Relaxed structures: Pb2SSe

The S and Se atoms of Pb2SSe were arranged in different patterns on the sites that they share. All patterns used one cell of 16 atoms with 8 of these sites, and the atoms and the lattice relaxed.

Pb2SSe (C2/m), relaxed in LDA (VASP):
{"group": "C2/m", "cell": {"a": 7.29, "b": 4.208, "c": 7.287, "beta": 109.46}, "sites": [["Pb", "4i", 0.2467, 0.5, 0.2402], ["S", "2a", 0, 0, 0], ["Se", "2d", 0, 0.5, 0.5]]}
